Computed properties of Nb5VCN5 (P3m1)

Nb5VCN5 was derived from Nb5MoCN5 (P3m1; itself made from NbN by substitution) by replacing Mo by V.

Our DFT code relaxed the cell in r2SCAN, with our DFT code's soft PAW datasets, plane waves to 500 eV, Gaussian smearing of 0.1 eV. A copy was also relaxed with PBEsol (our DFT code).

Computing times, on virtual CPUs of a shared Intel Xeon server
Method | k-points | One run
r2SCAN (our DFT code) | 12×12×2 | 1.7 min on 1 CPU
PBEsol (our DFT code) | 12×12×2 | 58 s on 1 CPU
r2SCAN-L (VASP) | 12×12×2 | not given
r2SCAN+rVV10 (VASP) | 12×12×2 | not given
HSE06 (our DFT code) | 11×11×2 | 1.8 min on 4 CPUs
One run is the wall time to compute the 12-atom cell from scratch, at fixed geometry with those k-points, plus any analysis of its bands, orbitals and charges, which differs between methods.

The formation energy's elemental references include diamond-cubic C. The resistivity is only the part that phonons cause in a perfect, ordered crystal, by the Boltzmann equation with harmonic phonons and no thermal expansion. In tests, half of 74 compounds measured 1.1 to 2 times r2SCAN's value, or 1.2 to 2.1 times PBEsol's, in part from their defects. A quarter measured more, carbides often several times as much, and a few about a third less than was computed. The mean over directions is the inverse of the mean conductivity, and is near a polycrystal's value.

Formation energy (eV/atom): r2SCAN gives −1.132, PBEsol gives −1.128
Volume per atom (Å³): r2SCAN gives 10.60, PBEsol gives 10.40
Resistivity from phonons at 300 K (mean over directions), in μΩ cm: r2SCAN gives 26.2, PBEsol gives 24.3
Bulk modulus (GPa): PBEsol gives 327

It has no band gap in r2SCAN, and the states at the Fermi level are mainly Nb d. It has none in HSE06 either.

At 0 K, r2SCAN finds no imaginary vibration in a supercell of 600 atoms.

Trigonal, P3m1 (No. 156), with a = 2.941 Å, c = 16.987 Å
C 1a (0, 0, 0.4986)
N 1a (0, 0, 0.0070), 1a (0, 0, 0.1591), 1a (0, 0, 0.3270), 1a (0, 0, 0.6702), 1a (0, 0, 0.8381)
Nb 1b (1/3, 2/3, 0.2441), 1b (1/3, 2/3, 0.4147), 1b (1/3, 2/3, 0.5825), 1b (1/3, 2/3, 0.7529), 1b (1/3, 2/3, 0.9225)
V 1b (1/3, 2/3, 0.0834)